Computed properties of Hf2TaMoSi2 (Pmc21)

The starting structure is that of HfMoSi (Pnma), with half of the Mo replaced by Ta in one ordered arrangement.

Structure relaxed by r2SCAN in our DFT code. Also run on that structure: the hybrid HSE06 (our DFT code). Relaxed separately: PBEsol (our DFT code) and the machine-learned potential SevenNet-l3i5.

Computing times, on virtual CPUs of a shared AMD EPYC server
Method | k-points | One run
r2SCAN (our DFT code) | 10×4×5 | 99 s on 2 CPUs
r2SCAN (VASP) | 10×4×5 | not given
PBEsol (our DFT code) | 10×4×5 | 89 s on 1 CPU
rMS-RPBEl (VASP) | 10×4×5 | not given
r2SCAN+D3(BJ)-ATM+SOC (our DFT code) | 10×4×5 | 2.1 min on 4 CPUs
HSE06 (our DFT code) | 10×4×5 | 1.9 min on 8 CPUs
HISS (our DFT code) | 10×4×5 | 2 min on 8 CPUs
SevenNet-l3i5 | n/a | under 1 s on 1 CPU
One run is the wall time to compute the 12-atom cell from scratch, at fixed geometry with those k-points, plus any analysis of its bands, orbitals and charges, which differs between methods.

HSE06 tends to make a metal's bands too wide and its moments too large, so a GGA is often nearer to measurement. The density of states is a broadened average over interpolated bands, and can be 20% or more from the value at the Fermi level itself.

The crystal is orthorhombic (Pmc21). Its primitive cell in fractional coordinates:
a, b, c = 3.532, 8.304, 6.934 Å; α, β, γ = 90°, 90°, 90°
Si 0.5 0.3871 0.744
Si 0 0.1066 0.2564
Si 0.5 0.6129 0.244
Si 0 0.8934 0.7564
Mo 0 0.1893 0.6342
Mo 0 0.8107 0.1342
Hf 0.5 0.0852 0.9564
Hf 0 0.418 0.0404
Hf 0.5 0.9148 0.4564
Hf 0 0.582 0.5404
Ta 0.5 0.31 0.3686
Ta 0.5 0.69 0.8686

At 0 K, PBEsol finds no imaginary vibration at the zone centre.

Property | r2SCAN | HSE06 | PBEsol | SevenNet-l3i5
Formation energy (eV/atom) | −0.785 | n/a | −0.785 | −0.732
Volume per atom (Å³) | 16.95 | n/a | 16.67 | 17.11
Bulk modulus (GPa) | n/a | n/a | 191 | 171
Density of states within 0.4 eV of E_F (states/eV per atom) | 0.27 | 0.20 | 0.30 | n/a
Shear modulus (GPa) | n/a | n/a | 117 | 63
Debye temperature from elasticity (K) | n/a | n/a | 413 | 308
Highest phonon at Γ (cm⁻¹) | n/a | n/a | 417 | 378

It has no band gap in r2SCAN, and the states at the Fermi level are mainly Hf d, Mo d and Ta d. It has none in HSE06 or HISS either.